Relaxed structures: LaSF

In LaSF, every La atom was replaced by Sc or Ce. Each began in the structure of LaSF, and the atoms and the lattice relaxed within its symmetry.

LaSF (P63/mmc), relaxed in PBEsol (VASP):
{"group": "P6_3/mmc", "cell": {"a": 4.131, "c": 7.666}, "sites": [["F", "2d", "1/3", "2/3", 0.75], ["La", "2c", "1/3", "2/3", 0.25], ["S", "2a", 0, 0, 0]]}

LaSF (P63/mmc), relaxed in LDA (Quantum ESPRESSO):
{"group": "P6_3/mmc", "cell": {"a": 4.1, "c": 7.6}, "sites": [["F", "2d", "1/3", "2/3", 0.75], ["La", "2c", "1/3", "2/3", 0.25], ["S", "2a", 0, 0, 0]]}

LaSF (P63/mmc), relaxed in MS1 (VASP):
{"group": "P6_3/mmc", "cell": {"a": 4.172, "c": 7.838}, "sites": [["F", "2d", "1/3", "2/3", 0.75], ["La", "2c", "1/3", "2/3", 0.25], ["S", "2a", 0, 0, 0]]}

LaSF (P63/mmc), relaxed in AM05 (SIESTA):
{"group": "P6_3/mmc", "cell": {"a": 4.155, "c": 7.633}, "sites": [["F", "2d", "1/3", "2/3", 0.75], ["La", "2c", "1/3", "2/3", 0.25], ["S", "2a", 0, 0, 0]]}

ScSF (P63/mmc), unstable to distortion according to a learned potential, relaxed in PBEsol (VASP):
{"group": "P6_3/mmc", "cell": {"a": 3.664, "c": 7.313}, "sites": [["F", "2d", "1/3", "2/3", 0.75], ["S", "2a", 0, 0, 0], ["Sc", "2c", "1/3", "2/3", 0.25]]}

ScSF (P63/mmc), unstable to distortion according to a learned potential, relaxed in LDA (Quantum ESPRESSO):
{"group": "P6_3/mmc", "cell": {"a": 3.617, "c": 7.246}, "sites": [["F", "2d", "1/3", "2/3", 0.75], ["S", "2a", 0, 0, 0], ["Sc", "2c", "1/3", "2/3", 0.25]]}

ScSF (P63/mmc), unstable to distortion according to a learned potential, relaxed in r2SCAN (VASP):
{"group": "P6_3/mmc", "cell": {"a": 3.695, "c": 7.394}, "sites": [["F", "2d", "1/3", "2/3", 0.75], ["S", "2a", 0, 0, 0], ["Sc", "2c", "1/3", "2/3", 0.25]]}

ScSF (P63/mmc), unstable to distortion according to a learned potential, relaxed in MS1 (VASP):
{"group": "P6_3/mmc", "cell": {"a": 3.714, "c": 7.415}, "sites": [["F", "2d", "1/3", "2/3", 0.75], ["S", "2a", 0, 0, 0], ["Sc", "2c", "1/3", "2/3", 0.25]]}

ScSF (P63/mmc), unstable to distortion according to a learned potential, relaxed in AM05 (SIESTA):
{"group": "P6_3/mmc", "cell": {"a": 3.669, "c": 7.288}, "sites": [["F", "2d", "1/3", "2/3", 0.75], ["S", "2a", 0, 0, 0], ["Sc", "2c", "1/3", "2/3", 0.25]]}

CeSF (P63/mmc), spin-polarized, relaxed in PBEsol (VASP):
{"group": "P6_3/mmc", "cell": {"a": 4.051, "c": 7.572}, "sites": [["Ce", "2c", "1/3", "2/3", 0.25], ["F", "2d", "1/3", "2/3", 0.75], ["S", "2a", 0, 0, 0]]}

CeSF (P63/mmc), spin-polarized, relaxed in r2SCAN (VASP):
{"group": "P6_3/mmc", "cell": {"a": 4.11, "c": 7.704}, "sites": [["Ce", "2c", "1/3", "2/3", 0.25], ["F", "2d", "1/3", "2/3", 0.75], ["S", "2a", 0, 0, 0]]}

CeSF (P63/mmc), spin-polarized, relaxed in MS1 (VASP):
{"group": "P6_3/mmc", "cell": {"a": 4.108, "c": 7.746}, "sites": [["Ce", "2c", "1/3", "2/3", 0.25], ["F", "2d", "1/3", "2/3", 0.75], ["S", "2a", 0, 0, 0]]}
